V2NbCo3 (P4/mmm)

V2NbCo3 was modelled from V2MoIr3 (P4/mmm) by replacing Mo by Nb, then replacing Ir by Co.

Structure relaxed by PBEsol in our DFT code. Also run on that structure: r2SCAN+SOC (VASP). Relaxed separately: the hybrid HSE06 (our DFT code).

Computing times, on virtual CPUs of a shared AMD EPYC server
Method | k-points | One run
PBEsol (our DFT code) | 14×14×4 | 72 s on 1 CPU
r2SCAN+SOC (VASP) | 14×14×4 | not given
r2SCAN (our DFT code) | 14×14×4 | 66 s on 1 CPU
HSE06 (our DFT code) | 11×11×3 | 59 s on 8 CPUs
HSEsol (our DFT code) | 11×11×3 | 44 s on 8 CPUs
RPA@PBEsol (VASP) | n/a | not given
One run is the wall time to compute the 6-atom cell from scratch, at fixed geometry with those k-points, plus any analysis of its bands, orbitals and charges, which differs between methods. The RPA's time for a cell covers about twenty starts of its program, on the primitive cell and several k-meshes, which count as one run.

HSE06 tends to make a metal's bands too wide and its moments too large, so a GGA is often nearer to measurement. The density of states is a broadened average over interpolated bands, and can be 20% or more from the value at the Fermi level itself. Bulk V2NbCo3 was computed with parallel spins. At its relaxed geometry under PBEsol, the lower of two antiparallel starts ends within 15 meV per magnetic atom, so the true order is left open. A review of the runs doubts the volume per atom, bulk modulus, shear modulus, density of states and spin moment per atom from r2SCAN (our DFT code), HSE06 (our DFT code) and HSEsol (our DFT code), as this method may have relaxed the cell to another structure than the given one.

data_V2NbCo3
_symmetry_space_group_name_H-M 'P4/mmm'
_symmetry_Int_Tables_number 123
_cell_length_a 2.779
_cell_length_b 2.779
_cell_length_c 9.513
_cell_angle_alpha 90
_cell_angle_beta 90
_cell_angle_gamma 90
loop_
_atom_site_label
_atom_site_fract_x
_atom_site_fract_y
_atom_site_fract_z
V1 0 0 0.3415
Nb1 0 0 0
Co1 0.5 0.5 0.5
Co2 0.5 0.5 0.1999

Property | Method and value
Formation energy (eV/atom) | PBEsol gives −0.133
Spin moment per atom (μB) | PBEsol gives 0.45, HSE06 gives 1.02, r2SCAN+SOC gives 0.62
Volume per atom (Å³) | PBEsol gives 12.24
Bulk modulus (GPa) | PBEsol gives 225
Density of states at E_F (states/eV per atom) | PBEsol gives 0.99, HSE06 gives 0.28, r2SCAN+SOC gives 0.88
Shear modulus (GPa) | PBEsol gives 71

It has no band gap in PBEsol, and the states at the Fermi level are mainly Co d and V d. It has none in HSE06 or HSEsol either. The machine-learned potential SevenNet-0 disagrees on the shear modulus, giving 26 GPa.

At 0 K, PBEsol finds no imaginary vibration at the zone centre, though the machine-learned potential SevenNet-0 finds it unstable, with imaginary vibration at the zone centre (down to 61i cm⁻¹). The RPA's numerical error is about 5 meV per atom in a crystal with a clear gap and 15 in one without (40 in a magnetic metal), or at times three times that, so it doesn't resolve smaller differences. Its formation energies count from magnetic elements whose own energies can be 0.1 to 0.2 eV per atom off. In RPA@PBEsol (VASP), at the PBEsol geometry and so with some strain energy, this crystal's formation energy from the elements is −0.065 eV/atom.